Cubic Cs3KAu4 from first principles

This crystal was modelled from CsAu (Pm-3m) by replacing 25% of the Cs by K in an ordered pattern.

We optimised the atoms and lattice with plane-wave r2SCAN in VASP, keeping the symmetry. For comparison we relaxed it with PBEsol (VASP), the machine-learned potential PET-OMAD-S+D3(BJ) and MS2 (VASP).

Computing times, on virtual CPUs of a shared Intel Xeon server
Method | k-points | One run
r2SCAN (VASP) | 5×5×5 | not given
r2SCAN (GPAW) | 5×5×5 | 6.5 min on 8 CPUs
PBEsol (VASP) | 5×5×5 | not given
MS2 (VASP) | 5×5×5 | not given
PET-OMAD-S+D3(BJ) | n/a | under 1 s on 1 CPU
One run is the wall time to compute the 8-atom cell from scratch, at fixed geometry with those k-points, plus any analysis of its bands, orbitals and charges, which differs between methods.

{"space_group": "Im-3m (No. 229)", "abc_angstrom": [8.42, 8.42, 8.42], "angles": [90, 90, 90], "sites": [["K", "2a", 0, 0, 0], ["Cs", "6b", 0, 0, 0.5], ["Au", "8c", 0.25, 0.25, 0.25]]}

Property | Method and value
Band gap (eV) | r2SCAN gives 0.59, PBEsol gives 0.07, MS2 gives 0.26
Formation energy (eV/atom) | r2SCAN gives −0.336, PBEsol gives −0.147, PET-OMAD-S+D3(BJ) gives −0.103, MS2 gives −0.068
Volume per atom (Å³) | r2SCAN gives 37.31, PBEsol gives 34.71, PET-OMAD-S+D3(BJ) gives 31.11, MS2 gives 36.83
Bulk modulus (GPa) | PBEsol gives 16, PET-OMAD-S+D3(BJ) gives 21
Harmonic-mean electron mass (m_e) | r2SCAN gives 0.280
Harmonic-mean hole mass (m_e) | r2SCAN gives 0.20
Shear modulus (GPa) | PBEsol gives 8, PET-OMAD-S+D3(BJ) gives 11
Debye temperature from elasticity (K) | PBEsol gives 109, PET-OMAD-S+D3(BJ) gives 121

In r2SCAN the gap is direct in this ordered cell; the valence edge is mainly Au s; the conduction edge is mainly Au p.

At 0 K, PBEsol finds no imaginary vibration at the zone centre, though local-orbital AM05 in the program SIESTA finds a vibration that is very soft or unstable. Its r2SCAN energy of mixing from CsAu and KAu in the Pm-3m structure is +20 meV/atom.